Relaxed structures: MoReS4

Hydrostatic pressure was applied to MoReS4. The atoms and the lattice relaxed at each pressure.

MoReS4 (P-6m2), at 1 GPa, spin-polarized, relaxed in rev-vdW-DF2 (VASP):
{"group": "P-6m2", "cell": {"a": 3.153, "c": 12.024}, "sites": [["Mo", "1a", 0, 0, 0], ["Re", "1d", "1/3", "2/3", 0.5], ["S", "2g", 0, 0, 0.3693], ["S", "2h", "1/3", "2/3", 0.131]]}

MoReS4 (P-6m2), at 2 GPa, spin-polarized, relaxed in rev-vdW-DF2 (VASP):
{"group": "P-6m2", "cell": {"a": 3.14, "c": 11.915}, "sites": [["Mo", "1a", 0, 0, 0], ["Re", "1d", "1/3", "2/3", 0.5], ["S", "2g", 0, 0, 0.3675], ["S", "2h", "1/3", "2/3", 0.1324]]}

MoReS4 (P-6m2), at 3 GPa, spin-polarized, relaxed in rev-vdW-DF2 (VASP):
{"group": "P-6m2", "cell": {"a": 3.129, "c": 11.826}, "sites": [["Mo", "1a", 0, 0, 0], ["Re", "1d", "1/3", "2/3", 0.5], ["S", "2g", 0, 0, 0.3661], ["S", "2h", "1/3", "2/3", 0.1335]]}

MoReS4 (P-6m2), at 3 GPa, spin-polarized, relaxed in r2SCAN+rVV10 (VASP) (doubtful):
{"group": "P-6m2", "cell": {"a": 3.17, "c": 11.799}, "sites": [["Mo", "1a", 0, 0, 0], ["Re", "1d", "1/3", "2/3", 0.5], ["S", "2g", 0, 0, 0.3707], ["S", "2h", "1/3", "2/3", 0.1316]]}
